Relaxed structures: PtCu3

In PtCu3, one Cu atom in 24 was replaced by Sc or Ta. All runs used one cell of 32 atoms, in which the atoms and the lattice relaxed.

PtCu3 (Pm-3m), relaxed in SOGGA11 (VASP):
{"group": "Pm-3m", "cell": {"a": 3.758}, "sites": [["Cu", "3c", 0, 0.5, 0.5], ["Pt", "1a", 0, 0, 0]]}

PtCu3 (Pm-3m), relaxed in r2SCAN+D3(BJ)+SOC (our DFT code):
{"group": "Pm-3m", "cell": {"a": 3.657}, "sites": [["Cu", "3c", 0, 0.5, 0.5], ["Pt", "1a", 0, 0, 0]]}

Sc substituting for Cu in PtCu3 (Pm-3m), 1 in 24, relaxed in r2SCAN (our DFT code):
{"group": "P4/mmm", "cell": {"a": 7.412, "c": 7.413}, "sites": [["Cu", "1b", 0, 0, 0.5], ["Cu", "1c", 0.5, 0.5, 0], ["Cu", "1d", 0.5, 0.5, 0.5], ["Cu", "2e", 0, 0.5, 0.5], ["Cu", "2f", 0, 0.5, 0], ["Cu", "8s", 0, 0.2582, 0.2567], ["Cu", "8t", 0.252, 0.5, 0.2504], ["Pt", "4j", 0.2523, 0.2523, 0], ["Pt", "4k", 0.2517, 0.2517, 0.5], ["Sc", "1a", 0, 0, 0]]}

Sc substituting for Cu in PtCu3 (Pm-3m), 1 in 24, relaxed in PBEsol (our DFT code):
{"group": "P4/mmm", "cell": {"a": 7.378, "c": 7.375}, "sites": [["Cu", "1b", 0, 0, 0.5], ["Cu", "1c", 0.5, 0.5, 0], ["Cu", "1d", 0.5, 0.5, 0.5], ["Cu", "2e", 0, 0.5, 0.5], ["Cu", "2f", 0, 0.5, 0], ["Cu", "8s", 0, 0.2577, 0.2561], ["Cu", "8t", 0.2519, 0.5, 0.2505], ["Pt", "4j", 0.2523, 0.2523, 0], ["Pt", "4k", 0.2516, 0.2516, 0.5], ["Sc", "1a", 0, 0, 0]]}

Sc substituting for Cu in PtCu3 (Pm-3m), 1 in 24, relaxed in SOGGA11 (VASP):
{"group": "P4/mmm", "cell": {"a": 7.553, "c": 7.57}, "sites": [["Cu", "1b", 0, 0, 0.5], ["Cu", "1c", 0.5, 0.5, 0], ["Cu", "1d", 0.5, 0.5, 0.5], ["Cu", "2e", 0, 0.5, 0.5], ["Cu", "2f", 0, 0.5, 0], ["Cu", "8s", 0, 0.2574, 0.2572], ["Cu", "8t", 0.2517, 0.5, 0.25], ["Pt", "4j", 0.2516, 0.2516, 0], ["Pt", "4k", 0.2519, 0.2519, 0.5], ["Sc", "1a", 0, 0, 0]]}

Sc substituting for Cu in PtCu3 (Pm-3m), 1 in 24, relaxed in r2SCAN+D3(BJ)+SOC (our DFT code):
{"group": "P4/mmm", "cell": {"a": 7.359, "c": 7.36}, "sites": [["Cu", "1b", 0, 0, 0.5], ["Cu", "1c", 0.5, 0.5, 0], ["Cu", "1d", 0.5, 0.5, 0.5], ["Cu", "2e", 0, 0.5, 0.5], ["Cu", "2f", 0, 0.5, 0], ["Cu", "8s", 0, 0.2579, 0.2562], ["Cu", "8t", 0.252, 0.5, 0.2506], ["Pt", "4j", 0.2526, 0.2526, 0], ["Pt", "4k", 0.2515, 0.2515, 0.5], ["Sc", "1a", 0, 0, 0]]}

Sc substituting for Cu in PtCu3 (Pm-3m), 1 in 24, relaxed in HSE06 (our DFT code):
{"group": "P4/mmm", "cell": {"a": 7.458, "c": 7.491}, "sites": [["Cu", "1b", 0, 0, 0.5], ["Cu", "1c", 0.5, 0.5, 0], ["Cu", "1d", 0.5, 0.5, 0.5], ["Cu", "2e", 0, 0.5, 0.5], ["Cu", "2f", 0, 0.5, 0], ["Cu", "8s", 0, 0.2577, 0.257], ["Cu", "8t", 0.252, 0.5, 0.2501], ["Pt", "4j", 0.2509, 0.2509, 0], ["Pt", "4k", 0.2516, 0.2516, 0.5], ["Sc", "1a", 0, 0, 0]]}

Ta substituting for Cu in PtCu3 (Pm-3m), 1 in 24, relaxed in r2SCAN (our DFT code):
{"group": "P4/mmm", "cell": {"a": 7.385, "c": 7.449}, "sites": [["Cu", "1b", 0, 0, 0.5], ["Cu", "1c", 0.5, 0.5, 0], ["Cu", "1d", 0.5, 0.5, 0.5], ["Cu", "2e", 0, 0.5, 0.5], ["Cu", "2f", 0, 0.5, 0], ["Cu", "8s", 0, 0.2533, 0.2572], ["Cu", "8t", 0.2522, 0.5, 0.2489], ["Pt", "4j", 0.2492, 0.2492, 0], ["Pt", "4k", 0.2529, 0.2529, 0.5], ["Ta", "1a", 0, 0, 0]]}

Ta substituting for Cu in PtCu3 (Pm-3m), 1 in 24, relaxed in PBEsol (our DFT code):
{"group": "P4/mmm", "cell": {"a": 7.356, "c": 7.406}, "sites": [["Cu", "1b", 0, 0, 0.5], ["Cu", "1c", 0.5, 0.5, 0], ["Cu", "1d", 0.5, 0.5, 0.5], ["Cu", "2e", 0, 0.5, 0.5], ["Cu", "2f", 0, 0.5, 0], ["Cu", "8s", 0, 0.2534, 0.2566], ["Cu", "8t", 0.2521, 0.5, 0.249], ["Pt", "4j", 0.2496, 0.2496, 0], ["Pt", "4k", 0.2527, 0.2527, 0.5], ["Ta", "1a", 0, 0, 0]]}

Ta substituting for Cu in PtCu3 (Pm-3m), 1 in 24, relaxed in SOGGA11 (VASP):
{"group": "P4/mmm", "cell": {"a": 7.517, "c": 7.621}, "sites": [["Cu", "1b", 0, 0, 0.5], ["Cu", "1c", 0.5, 0.5, 0], ["Cu", "1d", 0.5, 0.5, 0.5], ["Cu", "2e", 0, 0.5, 0.5], ["Cu", "2f", 0, 0.5, 0], ["Cu", "8s", 0, 0.2532, 0.2581], ["Cu", "8t", 0.2518, 0.5, 0.2484], ["Pt", "4j", 0.2472, 0.2472, 0], ["Pt", "4k", 0.2532, 0.2532, 0.5], ["Ta", "1a", 0, 0, 0]]}

Ta substituting for Cu in PtCu3 (Pm-3m), 1 in 24, relaxed in r2SCAN+D3(BJ)+SOC (our DFT code):
{"group": "P4/mmm", "cell": {"a": 7.338, "c": 7.39}, "sites": [["Cu", "1b", 0, 0, 0.5], ["Cu", "1c", 0.5, 0.5, 0], ["Cu", "1d", 0.5, 0.5, 0.5], ["Cu", "2e", 0, 0.5, 0.5], ["Cu", "2f", 0, 0.5, 0], ["Cu", "8s", 0, 0.2536, 0.2569], ["Cu", "8t", 0.2522, 0.5, 0.2491], ["Pt", "4j", 0.2498, 0.2498, 0], ["Pt", "4k", 0.2528, 0.2528, 0.5], ["Ta", "1a", 0, 0, 0]]}

Ta substituting for Cu in PtCu3 (Pm-3m), 1 in 24, relaxed in HSE06 (our DFT code):
{"group": "P4/mmm", "cell": {"a": 7.428, "c": 7.524}, "sites": [["Cu", "1b", 0, 0, 0.5], ["Cu", "1c", 0.5, 0.5, 0], ["Cu", "1d", 0.5, 0.5, 0.5], ["Cu", "2e", 0, 0.5, 0.5], ["Cu", "2f", 0, 0.5, 0], ["Cu", "8s", 0, 0.2528, 0.2578], ["Cu", "8t", 0.2522, 0.5, 0.2484], ["Pt", "4j", 0.2469, 0.2469, 0], ["Pt", "4k", 0.2531, 0.2531, 0.5], ["Ta", "1a", 0, 0, 0]]}
